Hexagonal Mg2CoAl from first principles

This crystal was derived from Mg2PtAl (P63/mmc) by replacing Pt by Co.

How was it computed?
Our DFT code relaxed the cell in r2SCAN, with our DFT code's soft PAW datasets, plane waves to 500 eV, Gaussian smearing of 0.1 eV. A copy was also relaxed with the hybrid HSE06 (our DFT code) and PBEsol (our DFT code).

Computing times, on virtual CPUs of a shared AMD EPYC server
Method | k-points | One run
r2SCAN (our DFT code) | 9×9×4 | 26 s on 1 CPU
PBEsol (our DFT code) | 9×9×4 | 14 s on 1 CPU
OFR2 (VASP) | 9×9×4 | not given
TPSS (VASP) | 9×9×4 | not given
HISS (our DFT code) | 7×7×3 | 53 s on 2 CPUs
HSE06 (our DFT code) | 7×7×3 | 48 s on 2 CPUs
RPA@r2SCAN (VASP) | n/a | not given
PBEsol+DMFT (w2dynamics) | 10×10×4 | not given
One run is the wall time to compute the 8-atom cell from scratch, at fixed geometry with those k-points, plus any analysis of its bands, orbitals and charges, which differs between methods. The RPA's time for a cell covers about twenty starts of its program, on the primitive cell and several k-meshes, which count as one run. DMFT's k-points and times are for primitive cells, which can have fewer atoms, and one run covers its bands and all the iterations of its loop.

The properties listed below are for a state with no moment on Co. HSE06 tends to make a metal's bands too wide and its moments too large, so a GGA is often nearer to measurement. The density of states is a broadened average over interpolated bands, and can be 20% or more from the value at the Fermi level itself.

Where are the atoms?
{"space_group": "P63/mmc (No. 194)", "abc_angstrom": [4.214, 4.214, 8.596], "angles": [90, 90, 120], "sites": [["Mg", "4f", 0.6667, 0.3333, 0.0814], ["Al", "2b", 0, 0, 0.25], ["Co", "2c", 0.3333, 0.6667, 0.25]]}

What is known of its stability?
At 0 K, PBEsol finds no imaginary vibration at the zone centre, though the machine-learned potential PET-OMat-S finds it unstable, with imaginary vibration in a supercell of 32 atoms (down to 62i cm⁻¹). The RPA's numerical error is about 5 meV per atom in a crystal with a clear gap and 15 in one without, or at times three times that, so it doesn't resolve smaller differences. Its formation energies count from magnetic elements whose own energies can be 0.1 to 0.2 eV per atom off. In RPA@r2SCAN (VASP), at the r2SCAN geometry, this crystal's formation energy from the elements is −0.040 eV/atom.

What does the calculation predict?
Property | r2SCAN | HSE06 | PBEsol
Formation energy (eV/atom) | 0.010 | 0.103 | −0.061
Volume per atom (Å³) | 16.52 | 16.32 | 16.37
Bulk modulus (GPa) | 77 | 79 | 77
Density of states at E_F (states/eV per atom) | 0.74 | 0.56 | 0.77
Shear modulus (GPa) | 38 | 31 | 37
Debye temperature from elasticity (K) | 438 | 395 | 433

It has no band gap in r2SCAN, and the states at the Fermi level are mainly Co d and Al p. It has none in HISS or HSE06 either. Dynamical mean-field theory (PBEsol+DMFT in w2dynamics; U = 7.3 eV and J = 0.88 eV on Co d) describes the paramagnet at 600 K. Such results depend on U and J. The paramagnet is a Fermi liquid. It has a mass enhancement of 1.3 and no large unscreened d moment.